Relaxed structures: SnZnSi2O6

In SnZnSi2O6, every Zn atom was replaced by Mg, Cu or Cd. Each began in the structure of SnZnSi2O6, and the atoms and the lattice relaxed within its symmetry.

SnMgSi2O6 (C2/c), relaxed in r2SCAN (VASP):
{"group": "C2/c", "cell": {"a": 10.704, "b": 9.62, "c": 5.437, "beta": 109.35}, "sites": [["Mg", "4e", 0, 0.2928, 0.75], ["O", "8f", 0.0925, 0.3163, 0.121], ["O", "8f", 0.1403, 0.1907, 0.6708], ["O", "8f", 0.2246, 0.4895, 0.9528], ["Si", "8f", 0.2296, 0.4044, 0.2195], ["Sn", "4e", 0, 0.1477, 0.25]]}

SnCuSi2O6 (C2/c), spin-polarized, relaxed in PBEsol (VASP):
{"group": "C2/c", "cell": {"a": 11.129, "b": 9.065, "c": 5.444, "beta": 111.48}, "sites": [["Cu", "4e", 0, 0.2698, 0.75], ["O", "8f", 0.0939, 0.302, 0.1144], ["O", "8f", 0.1438, 0.2035, 0.6541], ["O", "8f", 0.2276, 0.4954, 0.968], ["Si", "8f", 0.2276, 0.399, 0.223], ["Sn", "4e", 0, 0.132, 0.25]]}

SnCdSi2O6 (C2/c), held on the lattice of SnZnSi2O6, relaxed in r2SCAN (VASP):
{"group": "C2/c", "cell": {"a": 10.829, "b": 9.613, "c": 5.441, "beta": 110.1}, "sites": [["Cd", "4e", 0, 0.3913, 0.75], ["O", "8f", 0.108, 0.3894, 0.1659], ["O", "8f", 0.1469, 0.2308, 0.674], ["O", "8f", 0.1987, 0.0115, 0.9883], ["Si", "8f", 0.2313, 0.0899, 0.7488], ["Sn", "4e", 0, 0.2055, 0.25]]}

SnCdSi2O6 (C2/c), held on the lattice of SnZnSi2O6, relaxed in PBEsol (VASP):
{"group": "C2/c", "cell": {"a": 10.872, "b": 9.626, "c": 5.466, "beta": 110.46}, "sites": [["Cd", "4e", 0, 0.3902, 0.75], ["O", "8f", 0.1094, 0.3948, 0.1651], ["O", "8f", 0.1471, 0.2329, 0.6757], ["O", "8f", 0.1914, 0.0092, 0.9806], ["Si", "8f", 0.2288, 0.0891, 0.7475], ["Sn", "4e", 0, 0.2093, 0.25]]}
